Relaxed structures: CdZn5S5Se

One point defect at a time was put into CdZn5S5Se: S vacancy (site 1 of 5); S vacancy (site 5 of 5); Zn vacancy (site 1 of 5). The perfect cell has 36 atoms. Its lattice was held, and the atoms relaxed.

A neutral S vacancy (site 1 of 5) in CdZn5S5Se (P3m1), 36-atom cell, relaxed in PBE (VASP):
35
Lattice="0 6.8131 0 -5.9003 3.4066 0 0 0 19.4146" pbc="T T T"
S -5.889 3.477 2.308
S -1.978 3.477 2.308
S -3.933 6.968 2.317
Cd -5.877 5.763 3.353
Cd -1.99 5.763 3.353
Cd -3.933 2.415 3.502
S -5.872 5.849 5.907
S -1.995 5.849 5.907
S -3.933 2.55 6.072
Zn -1.94 1.315 6.576
Zn -0.026 4.721 6.576
Zn -3.933 4.884 7.113
S -5.87 7.917 8.953
S -1.997 7.917 8.953
Zn -3.933 6.214 9.321
Zn -1.577 3.16 9.868
Zn -0.39 6.566 9.868
S -3.933 6.678 11.907
S -1.967 3.312 12.126
S -5.9 10.125 12.126
Zn -3.933 4.528 12.841
Zn -5.834 7.81 12.835
Zn -2.033 7.81 12.835
S -3.933 4.494 15.196
S -5.891 7.891 15.194
S -1.976 7.891 15.194
Zn -0.002 2.223 15.973
Zn -1.965 5.63 15.973
Zn -3.933 9.037 15.965
Se -3.933 2.293 18.437
Se -5.899 5.696 18.455
Se -1.968 5.696 18.455
Zn -5.894 3.427 19.381
Zn -1.973 3.427 19.381
Zn -3.933 6.852 19.387

A neutral S vacancy (site 5 of 5) in CdZn5S5Se (P3m1), 36-atom cell, relaxed in PBE (VASP):
{"group": "P31m", "cell": {"a": 6.813, "c": 19.415}, "sites": [["Cd", "3c", 0, 0.2597, 0.1669], ["S", "1a", 0, 0, 0.6249], ["S", "2b", "1/3", "2/3", 0.1277], ["S", "2b", "1/3", "2/3", 0.6255], ["S", "3c", 0, 0.3317, 0.3015], ["S", "3c", 0, 0.6659, 0.4634], ["S", "3c", 0, 0.6685, 0.7867], ["Se", "3c", 0, 0.3439, 0.9546], ["Zn", "1a", 0, 0, 0.5009], ["Zn", "1a", 0, 0, 0.9768], ["Zn", "2b", "1/3", "2/3", 0.0097], ["Zn", "2b", "1/3", "2/3", 0.5016], ["Zn", "3c", 0, 0.3368, 0.8243], ["Zn", "3c", 0, 0.6671, 0.3397], ["Zn", "3c", 0, 0.6672, 0.663]]}

A neutral Zn vacancy (site 1 of 5) in CdZn5S5Se (P3m1), 36-atom cell, spin-polarized, relaxed in PBE (VASP):
{"group": "P31m", "cell": {"a": 6.813, "c": 19.415}, "sites": [["Cd", "1a", 0, 0, 0.1739], ["Cd", "2b", "1/3", "2/3", 0.1722], ["S", "1a", 0, 0, 0.3049], ["S", "2b", "1/3", "2/3", 0.3038], ["S", "3c", 0, 0.3337, 0.4649], ["S", "3c", 0, 0.3385, 0.7863], ["S", "3c", 0, 0.6677, 0.6259], ["S", "3c", 0, 0.6683, 0.1171], ["Se", "1a", 0, 0, 0.9404], ["Se", "2b", "1/3", "2/3", 0.9502], ["Zn", "2b", "1/3", "2/3", 0.8184], ["Zn", "3c", 0, 0.3333, 0.6671], ["Zn", "3c", 0, 0.334, 0.3439], ["Zn", "3c", 0, 0.667, 0.5049], ["Zn", "3c", 0, 0.6792, 0.9961]]}
